Relaxed structures: Sn2GeSi3N8

Biaxial strain was applied to Sn2GeSi3N8 in the (001) plane. Positive strain is tensile. Indices refer to the conventional cell of the ordered crystal (C2). On the tetragonal axes of the simpler crystal in which Si and Ge aren't told apart, (001) is of the type {101}. The atoms and the rest of the lattice relaxed, so that the only stress is the imposed one.

Sn2GeSi3N8 (C2), -1.6% biaxial strain in the (001) plane, relaxed in PBE (VASP):
{"group": "C2", "cell": {"a": 9.566, "b": 6.813, "c": 6.81, "beta": 133.43}, "sites": [["Ge", "2a", 0, 0.8457, 0], ["N", "4c", 0.0397, 0.007, 0.2536], ["N", "4c", 0.0402, 0.501, 0.3315], ["N", "4c", 0.2115, 0.7907, 0.7134], ["N", "4c", 0.2241, 0.7004, 0.218], ["Si", "2b", 0, 0.6477, 0.5], ["Si", "4c", 0.2454, 0.9992, 0.599], ["Sn", "4c", 0.1204, 0.255, 0.8776]]}

Sn2GeSi3N8 (C2), -0.8% biaxial strain in the (001) plane, relaxed in PBE (VASP):
{"group": "C2", "cell": {"a": 9.644, "b": 6.869, "c": 6.819, "beta": 133.82}, "sites": [["Ge", "2a", 0, 0.8468, 0], ["N", "4c", 0.04, 0.0079, 0.2536], ["N", "4c", 0.041, 0.5002, 0.3333], ["N", "4c", 0.2111, 0.7917, 0.714], ["N", "4c", 0.2231, 0.6998, 0.2172], ["Si", "2b", 0, 0.648, 0.5], ["Si", "4c", 0.2465, 0.9987, 0.6007], ["Sn", "4c", 0.1198, 0.2544, 0.8746]]}

Sn2GeSi3N8 (C2), +0.8% biaxial strain in the (001) plane, relaxed in PBE (VASP):
{"group": "C2", "cell": {"a": 9.745, "b": 6.979, "c": 6.835, "beta": 134.21}, "sites": [["Ge", "2a", 0, 0.1515, 0], ["N", "4c", 0.0403, 0.9906, 0.8271], ["N", "4c", 0.0428, 0.5013, 0.7486], ["N", "4c", 0.2104, 0.2066, 0.7058], ["N", "4c", 0.2213, 0.3013, 0.2269], ["Si", "2b", 0, 0.3515, 0.5], ["Si", "4c", 0.2483, 0.002, 0.893], ["Sn", "4c", 0.1185, 0.7467, 0.3678]]}

Sn2GeSi3N8 (C2), +1.6% biaxial strain in the (001) plane, relaxed in PBE (VASP):
{"group": "C2", "cell": {"a": 9.696, "b": 7.035, "c": 6.847, "beta": 133.85}, "sites": [["Ge", "2a", 0, 0.1507, 0], ["N", "4c", 0.0403, 0.99, 0.8272], ["N", "4c", 0.0436, 0.5019, 0.7485], ["N", "4c", 0.2101, 0.2058, 0.7049], ["N", "4c", 0.2205, 0.3018, 0.226], ["Si", "2b", 0, 0.3514, 0.5], ["Si", "4c", 0.2491, 0.0023, 0.8933], ["Sn", "4c", 0.1178, 0.7471, 0.369]]}

Sn2GeSi3N8 (C2), +1.6% biaxial strain in the (001) plane, other dimensions held, relaxed in PBE (VASP):
{"group": "C2", "cell": {"a": 9.794, "b": 7.035, "c": 6.879, "beta": 134.13}, "sites": [["Ge", "2a", 0, 0.1507, 0], ["N", "4c", 0.0416, 0.9893, 0.8293], ["N", "4c", 0.0441, 0.5025, 0.7487], ["N", "4c", 0.2091, 0.2055, 0.7035], ["N", "4c", 0.2197, 0.3024, 0.2264], ["Si", "2b", 0, 0.3519, 0.5], ["Si", "4c", 0.2485, 0.002, 0.8927], ["Sn", "4c", 0.1186, 0.7469, 0.3684]]}
